Relaxed structures: RbCeS2

A uniaxial stress strained RbCeS2 along [1-100]. Positive strain is tensile. The atoms and the rest of the lattice relaxed, so that the only stress is the imposed one.

RbCeS2 (R-3m), spin-polarized, relaxed in optB86b-vdW (VASP):
{"group": "R-3m", "cell": {"a": 4.209, "c": 22.76}, "sites": [["Ce", "3b", 0, 0, 0.5], ["Rb", "3a", 0, 0, 0], ["S", "6c", 0, 0, 0.2331]]}

RbCeS2 (R-3m), spin-polarized, relaxed in BEEF-vdW (VASP):
{"group": "R-3m", "cell": {"a": 4.278, "c": 23.182}, "sites": [["Ce", "3b", 0, 0, 0.5], ["Rb", "3a", 0, 0, 0], ["S", "6c", 0, 0, 0.2319]]}

RbCeS2 (R-3m), spin-polarized, relaxed in B1WC (VASP):
{"group": "R-3m", "cell": {"a": 4.212, "c": 22.657}, "sites": [["Ce", "3b", 0, 0, 0.5], ["Rb", "3a", 0, 0, 0], ["S", "6c", 0, 0, 0.2327]]}

RbCeS2 (R-3m), spin-polarized, relaxed in HSE06 (VASP):
{"group": "R-3m", "cell": {"a": 4.262, "c": 22.943}, "sites": [["Ce", "3b", 0, 0, 0.5], ["Rb", "3a", 0, 0, 0], ["S", "6c", 0, 0, 0.2323]]}

RbCeS2 (R-3m), -1.2% uniaxial strain along [1-100], spin-polarized, relaxed in PBEsol (our DFT code):
{"group": "C2/m", "cell": {"a": 7.135, "b": 4.18, "c": 7.962, "beta": 107.7}, "sites": [["Ce", "2d", 0, 0.5, 0.5], ["Rb", "2a", 0, 0, 0], ["S", "4i", 0.2324, 0, 0.6977]]}

RbCeS2 (R-3m), -1.2% uniaxial strain along [1-100], spin-polarized, relaxed in r2SCAN (our DFT code):
{"group": "C2/m", "cell": {"a": 7.302, "b": 4.281, "c": 8.064, "beta": 107.89}, "sites": [["Ce", "2d", 0, 0.5, 0.5], ["Rb", "2a", 0, 0, 0], ["S", "4i", 0.2326, 0, 0.698]]}

RbCeS2 (R-3m), -1.2% uniaxial strain along [1-100], spin-polarized, relaxed in HSE06 (VASP):
{"group": "C2/m", "cell": {"a": 7.293, "b": 4.276, "c": 8.06, "beta": 107.85}, "sites": [["Ce", "2d", 0, 0.5, 0.5], ["Rb", "2a", 0, 0, 0], ["S", "4i", 0.2323, 0, 0.6974]]}

RbCeS2 (R-3m), +1.2% uniaxial strain along [1-100], spin-polarized, relaxed in PBEsol (our DFT code):
{"group": "C2/m", "cell": {"a": 7.309, "b": 4.161, "c": 7.908, "beta": 107.66}, "sites": [["Ce", "2d", 0, 0.5, 0.5], ["Rb", "2a", 0, 0, 0], ["S", "4i", 0.2324, 0, 0.6967]]}

RbCeS2 (R-3m), +1.2% uniaxial strain along [1-100], spin-polarized, relaxed in r2SCAN (our DFT code):
{"group": "C2/m", "cell": {"a": 7.479, "b": 4.254, "c": 8.01, "beta": 107.86}, "sites": [["Ce", "2d", 0, 0.5, 0.5], ["Rb", "2a", 0, 0, 0], ["S", "4i", 0.2324, 0, 0.697]]}

RbCeS2 (R-3m), +1.2% uniaxial strain along [1-100], spin-polarized, relaxed in HSE06 (VASP):
{"group": "C2/m", "cell": {"a": 7.47, "b": 4.249, "c": 8.011, "beta": 107.86}, "sites": [["Ce", "2d", 0, 0.5, 0.5], ["Rb", "2a", 0, 0, 0], ["S", "4i", 0.2323, 0, 0.6963]]}

RbCeS2 (R-3m), +2.4% uniaxial strain along [1-100], spin-polarized, relaxed in PBEsol (our DFT code):
{"group": "C2/m", "cell": {"a": 7.395, "b": 4.153, "c": 7.882, "beta": 107.69}, "sites": [["Ce", "2d", 0, 0.5, 0.5], ["Rb", "2a", 0, 0, 0], ["S", "4i", 0.2324, 0, 0.6962]]}

RbCeS2 (R-3m), +2.4% uniaxial strain along [1-100], spin-polarized, relaxed in optB86b-vdW (VASP):
{"group": "C2/m", "cell": {"a": 7.465, "b": 4.188, "c": 7.908, "beta": 107.74}, "sites": [["Ce", "2d", 0, 0.5, 0.5], ["Rb", "2a", 0, 0, 0], ["S", "4i", 0.2329, 0, 0.6983]]}

RbCeS2 (R-3m), +2.4% uniaxial strain along [1-100], spin-polarized, relaxed in BEEF-vdW (VASP):
{"group": "C2/m", "cell": {"a": 7.618, "b": 4.255, "c": 8.056, "beta": 107.9}, "sites": [["Ce", "2d", 0, 0.5, 0.5], ["Rb", "2a", 0, 0, 0], ["S", "4i", 0.231, 0, 0.6947]]}

RbCeS2 (R-3m), +2.4% uniaxial strain along [1-100], spin-polarized, relaxed in r2SCAN (our DFT code):
{"group": "C2/m", "cell": {"a": 7.568, "b": 4.242, "c": 7.986, "beta": 107.92}, "sites": [["Ce", "2d", 0, 0.5, 0.5], ["Rb", "2a", 0, 0, 0], ["S", "4i", 0.2323, 0, 0.6965]]}

RbCeS2 (R-3m), +2.4% uniaxial strain along [1-100], spin-polarized, relaxed in B1WC (VASP):
{"group": "C2/m", "cell": {"a": 7.471, "b": 4.189, "c": 7.883, "beta": 107.9}, "sites": [["Ce", "2d", 0, 0.5, 0.5], ["Rb", "2a", 0, 0, 0], ["S", "4i", 0.2327, 0, 0.697]]}

RbCeS2 (R-3m), +2.4% uniaxial strain along [1-100], spin-polarized, relaxed in HSE06 (VASP):
{"group": "C2/m", "cell": {"a": 7.559, "b": 4.237, "c": 7.989, "beta": 107.94}, "sites": [["Ce", "2d", 0, 0.5, 0.5], ["Rb", "2a", 0, 0, 0], ["S", "4i", 0.2322, 0, 0.6958]]}

RbCeS2 (R-3m), +2.4% uniaxial strain along [1-100], other dimensions held, spin-polarized, relaxed in PBEsol (our DFT code):
{"group": "C2/m", "cell": {"a": 7.395, "b": 4.17, "c": 7.952, "beta": 108.06}, "sites": [["Ce", "2d", 0, 0.5, 0.5], ["Rb", "2a", 0, 0, 0], ["S", "4i", 0.2331, 0, 0.6953]]}

RbCeS2 (R-3m), +2.4% uniaxial strain along [1-100], other dimensions held, spin-polarized, relaxed in r2SCAN (our DFT code):
{"group": "C2/m", "cell": {"a": 7.568, "b": 4.267, "c": 8.054, "beta": 108.25}, "sites": [["Ce", "2d", 0, 0.5, 0.5], ["Rb", "2a", 0, 0, 0], ["S", "4i", 0.2328, 0, 0.6954]]}

RbCeS2 (R-3m), +2.4% uniaxial strain along [1-100], other dimensions held, spin-polarized, relaxed in HSE06 (VASP):
{"group": "C2/m", "cell": {"a": 7.559, "b": 4.262, "c": 8.053, "beta": 108.23}, "sites": [["Ce", "2d", 0, 0.5, 0.5], ["Rb", "2a", 0, 0, 0], ["S", "4i", 0.2326, 0, 0.6947]]}
